Computed properties of GaVCGe (P3m1)

The starting structure is that of SiC (P6_3mc), with half of the C replaced by Ge and Si replaced by equal parts of Ga and V in one ordered arrangement.

PBE: plane-wave DFT (GPAW), gave the structure
MACE-MPA-0: machine-learned potential, relaxed for itself
r2SCAN: meta-GGA DFT (VASP), at the PBE geometry

Computing times, on virtual CPUs of a shared server
Method | k-points | One run
PBE (GPAW) | 12×12×3 | 2 min on 8 CPUs
r2SCAN (VASP) | 12×12×3 | not given
MACE-MPA-0 | n/a | under 1 s on 1 CPU
One run is the wall time to compute the 8-atom cell from scratch, at fixed geometry with those k-points, plus any analysis of its bands, orbitals and charges, which differs between methods.

A machine-learned potential finds that this structure, once disturbed, distorts and gains at least 30 meV per atom. The formation energy's elemental references include diamond-cubic C. The spins were started parallel, and another order may lie lower.

data_GaVCGe
_symmetry_space_group_name_H-M 'P3m1'
_symmetry_Int_Tables_number 156
_cell_length_a 3.285
_cell_length_b 3.285
_cell_length_c 13.823
_cell_angle_alpha 90
_cell_angle_beta 90
_cell_angle_gamma 120
loop_
_atom_site_label
_atom_site_fract_x
_atom_site_fract_y
_atom_site_fract_z
C1 0 0 0.7173
C2 0.3333 0.6667 0.5414
V1 0 0 0.8587
V2 0.3333 0.6667 0.6791
Ga1 0.6667 0.3333 0.501
Ga2 0.3333 0.6667 0.1671
Ge1 0.6667 0.3333 0.3014
Ge2 0.3333 0.6667 0.986

Method | Formation energy (eV/atom) | Spin moment per atom (μB) | Volume per atom (Å³) | Bulk modulus (GPa)
PBE | 0.323 | 0.22 | 16.15 | n/a
MACE-MPA-0 | 0.217 | n/a | 15.42 | 80
r2SCAN | n/a | 0.27 | n/a | n/a

It has no band gap in PBE, and the states at the Fermi level are mainly V d.

At 0 K, MACE-MPA-0 finds it unstable, with imaginary vibration in a supercell of 32 atoms (down to 54i cm⁻¹). In PBE it is unstable against its elements.